Relaxed structures: NbWS2Se2

One point defect at a time was put into NbWS2Se2: S vacancy (next to 3 W); W vacancy; Se-on-W antisite. The perfect cell has 24 atoms. Its lattice was held, and the atoms relaxed.

A neutral S vacancy (next to 3 W) in NbWS2Se2 (P3m1), 24-atom cell, relaxed in PBE+D3(BJ):
{"group": "P3m1", "cell": {"a": 6.575, "c": 12.317}, "sites": [["Nb", "1a", 0, 0, 0.7432], ["Nb", "3d", 0.0017, 0.5008, 0.7434], ["S", "1b", "1/3", "2/3", 0.6172], ["S", "3d", 0.0021, 0.501, 0.1247], ["S", "3d", 0.3337, 0.1668, 0.618], ["Se", "1a", 0, 0, 0.3832], ["Se", "1b", "1/3", "2/3", 0.8865], ["Se", "3d", 0.3332, 0.1666, 0.8854], ["Se", "3d", 0.503, 0.0059, 0.3827], ["W", "1b", "1/3", "2/3", 0.2466], ["W", "3d", 0.3262, 0.1631, 0.2457]]}

A neutral W vacancy in NbWS2Se2 (P3m1), 24-atom cell, relaxed in PBE+D3(BJ):
{"group": "P3m1", "cell": {"a": 6.575, "c": 12.317}, "sites": [["Nb", "1a", 0, 0, 0.7447], ["Nb", "3d", 0.5013, 0.0025, 0.7432], ["S", "1a", 0, 0, 0.1236], ["S", "1b", "1/3", "2/3", 0.6182], ["S", "3d", 0.0053, 0.5027, 0.1272], ["S", "3d", 0.3314, 0.1657, 0.6181], ["Se", "1a", 0, 0, 0.3746], ["Se", "1b", "1/3", "2/3", 0.8842], ["Se", "3d", 0.3339, 0.167, 0.8867], ["Se", "3d", 0.5064, 0.0127, 0.387], ["W", "3d", 0.3489, 0.1745, 0.2406]]}

A neutral Se-on-W antisite in NbWS2Se2 (P3m1), 24-atom cell, relaxed in PBE+D3(BJ):
24
Lattice="6.5751 0 0 -3.2876 5.6942 0 0 0 12.3173" pbc="T T T"
S 1.732 2.97 1.438
S 3.221 5.548 1.438
S -1.596 2.815 1.542
S 0.034 5.669 1.581
W 4.944 0.851 3.042
Se 1.068 1.276 2.993
W 0.087 3.827 3.042
W 3.336 3.763 3.023
Se -1.588 2.81 4.713
Se 1.734 2.923 4.79
Se 0.089 5.638 4.778
Se 3.262 5.571 4.79
S 1.646 0.943 7.617
S 4.915 0.954 7.59
S -0.017 3.8 7.59
S 3.29 3.79 7.606
Nb 6.546 0.011 9.142
Nb 1.615 2.859 9.142
Nb -1.635 2.837 9.152
Nb 0.015 5.68 9.153
Se 1.636 0.948 10.879
Se 4.923 0.949 10.915
Se -0.008 3.796 10.915
Se 3.28 3.795 10.884
